Relaxed structures: Y2Pt9Sb

In Y2Pt9Sb, one Y atom in 4 was replaced by Ti, Zr or Lu. All runs used one cell of 24 atoms, in which the atoms and the lattice relaxed.

Y2Pt9Sb (P4/mmm), relaxed in r2SCAN+SOC:
{"group": "P4/mmm", "cell": {"a": 4.08, "c": 12.221}, "sites": [["Pt", "1c", 0.5, 0.5, 0], ["Pt", "2e", 0, 0.5, 0.5], ["Pt", "2h", 0.5, 0.5, 0.3295], ["Pt", "4i", 0, 0.5, 0.1621], ["Sb", "1a", 0, 0, 0], ["Y", "2g", 0, 0, 0.3347]]}

Ti substituting for Y in Y2Pt9Sb (P4/mmm), 1 in 4, relaxed in r2SCAN:
{"group": "I4mm", "cell": {"a": 5.731, "c": 24.301}, "sites": [["Pt", "4b", 0, 0.5, 0.0025], ["Pt", "4b", 0, 0.5, 0.1651], ["Pt", "4b", 0, 0.5, 0.3332], ["Pt", "8c", 0.2421, 0.2421, 0.085], ["Pt", "8c", 0.2439, 0.2439, 0.2461], ["Pt", "8c", 0.2488, 0.2488, 0.4186], ["Sb", "2a", 0, 0, 0.5036], ["Sb", "2a", 0, 0, 0.997], ["Ti", "2a", 0, 0, 0.1692], ["Y", "2a", 0, 0, 0.3317], ["Y", "2a", 0, 0, 0.6665], ["Y", "2a", 0, 0, 0.8315]]}

Ti substituting for Y in Y2Pt9Sb (P4/mmm), 1 in 4, relaxed in PBEsol:
{"group": "I4mm", "cell": {"a": 5.691, "c": 24.148}, "sites": [["Pt", "4b", 0, 0.5, 0.0023], ["Pt", "4b", 0, 0.5, 0.1654], ["Pt", "4b", 0, 0.5, 0.333], ["Pt", "8c", 0.243, 0.243, 0.0852], ["Pt", "8c", 0.2441, 0.2441, 0.2464], ["Pt", "8c", 0.2493, 0.2493, 0.4182], ["Sb", "2a", 0, 0, 0.5026], ["Sb", "2a", 0, 0, 0.998], ["Ti", "2a", 0, 0, 0.1691], ["Y", "2a", 0, 0, 0.3318], ["Y", "2a", 0, 0, 0.6668], ["Y", "2a", 0, 0, 0.8312]]}

Ti substituting for Y in Y2Pt9Sb (P4/mmm), 1 in 4, relaxed in r2SCAN+SOC:
{"group": "I4mm", "cell": {"a": 5.728, "c": 24.287}, "sites": [["Pt", "4b", 0, 0.5, 0.0024], ["Pt", "4b", 0, 0.5, 0.1652], ["Pt", "4b", 0, 0.5, 0.3332], ["Pt", "8c", 0.2421, 0.2421, 0.085], ["Pt", "8c", 0.2437, 0.2437, 0.2462], ["Pt", "8c", 0.2491, 0.2491, 0.4186], ["Sb", "2a", 0, 0, 0.5033], ["Sb", "2a", 0, 0, 0.9974], ["Ti", "2a", 0, 0, 0.1691], ["Y", "2a", 0, 0, 0.3319], ["Y", "2a", 0, 0, 0.6666], ["Y", "2a", 0, 0, 0.8313]]}

Zr substituting for Y in Y2Pt9Sb (P4/mmm), 1 in 4, relaxed in r2SCAN:
{"group": "I4mm", "cell": {"a": 5.751, "c": 24.415}, "sites": [["Pt", "4b", 0, 0.5, 0.0016], ["Pt", "4b", 0, 0.5, 0.165], ["Pt", "4b", 0, 0.5, 0.3342], ["Pt", "8c", 0.2456, 0.2456, 0.0833], ["Pt", "8c", 0.247, 0.247, 0.248], ["Pt", "8c", 0.2494, 0.2494, 0.4188], ["Sb", "2a", 0, 0, 0.5006], ["Sb", "2a", 0, 0, 0.9978], ["Y", "2a", 0, 0, 0.3322], ["Y", "2a", 0, 0, 0.6668], ["Y", "2a", 0, 0, 0.8323], ["Zr", "2a", 0, 0, 0.168]]}

Zr substituting for Y in Y2Pt9Sb (P4/mmm), 1 in 4, relaxed in PBEsol:
{"group": "I4mm", "cell": {"a": 5.71, "c": 24.267}, "sites": [["Pt", "4b", 0, 0.5, 0.0014], ["Pt", "4b", 0, 0.5, 0.1653], ["Pt", "4b", 0, 0.5, 0.3339], ["Pt", "8c", 0.2462, 0.2462, 0.0836], ["Pt", "8c", 0.2472, 0.2472, 0.2482], ["Pt", "8c", 0.2497, 0.2497, 0.4183], ["Sb", "2a", 0, 0, 0.5004], ["Sb", "2a", 0, 0, 0.9984], ["Y", "2a", 0, 0, 0.3322], ["Y", "2a", 0, 0, 0.6671], ["Y", "2a", 0, 0, 0.8321], ["Zr", "2a", 0, 0, 0.168]]}

Zr substituting for Y in Y2Pt9Sb (P4/mmm), 1 in 4, relaxed in r2SCAN+SOC:
{"group": "I4mm", "cell": {"a": 5.746, "c": 24.419}, "sites": [["Pt", "4b", 0, 0.5, 0.0015], ["Pt", "4b", 0, 0.5, 0.1651], ["Pt", "4b", 0, 0.5, 0.3342], ["Pt", "8c", 0.2456, 0.2456, 0.0833], ["Pt", "8c", 0.247, 0.247, 0.2481], ["Pt", "8c", 0.2496, 0.2496, 0.4187], ["Sb", "2a", 0, 0, 0.5007], ["Sb", "2a", 0, 0, 0.9981], ["Y", "2a", 0, 0, 0.3323], ["Y", "2a", 0, 0, 0.6669], ["Y", "2a", 0, 0, 0.8322], ["Zr", "2a", 0, 0, 0.168]]}

Lu substituting for Y in Y2Pt9Sb (P4/mmm), 1 in 4, relaxed in r2SCAN:
{"group": "I4mm", "cell": {"a": 5.762, "c": 24.413}, "sites": [["Lu", "2a", 0, 0, 0.1675], ["Pt", "4b", 0, 0.5, 0.0004], ["Pt", "4b", 0, 0.5, 0.1648], ["Pt", "4b", 0, 0.5, 0.3349], ["Pt", "8c", 0.248, 0.248, 0.0818], ["Pt", "8c", 0.2491, 0.2491, 0.2493], ["Pt", "8c", 0.2493, 0.2493, 0.419], ["Sb", "2a", 0, 0, 0.5016], ["Sb", "2a", 0, 0, 0.9988], ["Y", "2a", 0, 0, 0.3323], ["Y", "2a", 0, 0, 0.6671], ["Y", "2a", 0, 0, 0.8324]]}

Lu substituting for Y in Y2Pt9Sb (P4/mmm), 1 in 4, relaxed in PBEsol:
{"group": "I4mm", "cell": {"a": 5.722, "c": 24.249}, "sites": [["Lu", "2a", 0, 0, 0.1675], ["Pt", "4b", 0, 0.5, 0.0004], ["Pt", "4b", 0, 0.5, 0.1651], ["Pt", "4b", 0, 0.5, 0.3346], ["Pt", "8c", 0.2486, 0.2486, 0.0821], ["Pt", "8c", 0.2491, 0.2491, 0.2494], ["Pt", "8c", 0.2496, 0.2496, 0.4185], ["Sb", "2a", 0, 0, 0.501], ["Sb", "2a", 0, 0, 0.9994], ["Y", "2a", 0, 0, 0.3323], ["Y", "2a", 0, 0, 0.6674], ["Y", "2a", 0, 0, 0.8323]]}

Lu substituting for Y in Y2Pt9Sb (P4/mmm), 1 in 4, relaxed in r2SCAN+SOC:
{"group": "I4mm", "cell": {"a": 5.756, "c": 24.417}, "sites": [["Lu", "2a", 0, 0, 0.1675], ["Pt", "4b", 0, 0.5, 0.0005], ["Pt", "4b", 0, 0.5, 0.1649], ["Pt", "4b", 0, 0.5, 0.3348], ["Pt", "8c", 0.248, 0.248, 0.0819], ["Pt", "8c", 0.2489, 0.2489, 0.2492], ["Pt", "8c", 0.2495, 0.2495, 0.4188], ["Sb", "2a", 0, 0, 0.5014], ["Sb", "2a", 0, 0, 0.999], ["Y", "2a", 0, 0, 0.3323], ["Y", "2a", 0, 0, 0.6672], ["Y", "2a", 0, 0, 0.8323]]}
